Crystal record: Rh10SnPb (C2/m)

Rh10SnPb was built from Rh5Sn (Cmmm) by replacing 50% of the Sn by Pb in an ordered pattern.

We optimised the atoms and lattice with plane-wave r2SCAN in our DFT code, keeping the symmetry. For comparison we relaxed it with the hybrid HSE06 (our DFT code) and PBEsol (our DFT code).

Computing times, on virtual CPUs of a shared AMD EPYC server
Method | k-points | One run
r2SCAN (our DFT code) | 6×6×5 | 1.7 min on 1 CPU
PBEsol (our DFT code) | 6×6×5 | 60 s on 1 CPU
r2SCAN+rVV10 (our DFT code) | 6×6×5 | 68 s on 1 CPU
mBEEF (VASP) | 6×6×5 | not given
HSE06 (our DFT code) | 6×6×5 | 76 s on 8 CPUs
HISS (our DFT code) | 6×6×5 | 80 s on 8 CPUs
One run is the wall time to compute the 12-atom cell from scratch, at fixed geometry with those k-points, plus any analysis of its bands, orbitals and charges, which differs between methods.

HSE06 tends to make a metal's bands too wide and its moments too large, so a GGA is often nearer to measurement. The density of states is a broadened average over interpolated bands, and can be 20% or more from the value at the Fermi level itself.

The crystal is monoclinic (C2/m). Its primitive cell in extended XYZ format, in Å:
12
Lattice="3.8926 0 3.9127 -3.8926 0 3.9127 1.9463 -5.8573 0" pbc="T T T"
Rh 0 0 0
Rh 0 0 3.913
Rh -1.946 -2.034 3.897
Rh 1.946 -2.034 3.928
Rh 0 -3.823 3.897
Rh 3.893 -3.823 3.928
Rh 1.927 -3.856 1.956
Rh 1.965 -3.864 5.869
Rh 0.019 -2.002 5.869
Rh -0.018 -1.993 1.956
Pb 1.946 0 1.956
Sn -1.946 0 1.956

Formation energy (eV/atom): r2SCAN gives −0.051, HSE06 gives −0.140, PBEsol gives −0.040
Volume per atom (Å³): r2SCAN gives 14.87, HSE06 gives 14.64, PBEsol gives 14.63
Bulk modulus (GPa): PBEsol gives 241
Density of states within 0.4 eV of E_F (states/eV per atom): r2SCAN gives 1.18, HSE06 gives 0.78, PBEsol gives 1.23
Shear modulus (GPa): PBEsol gives 100
Debye temperature from elasticity (K): PBEsol gives 381

It has no band gap in r2SCAN, and the states at the Fermi level are mainly Rh d. It has none in HSE06 or HISS either. Local-orbital BLYP in the program SIESTA disagrees on the volume per atom, giving 16.36 Å³.

At 0 K, r2SCAN finds no imaginary vibration at the zone centre.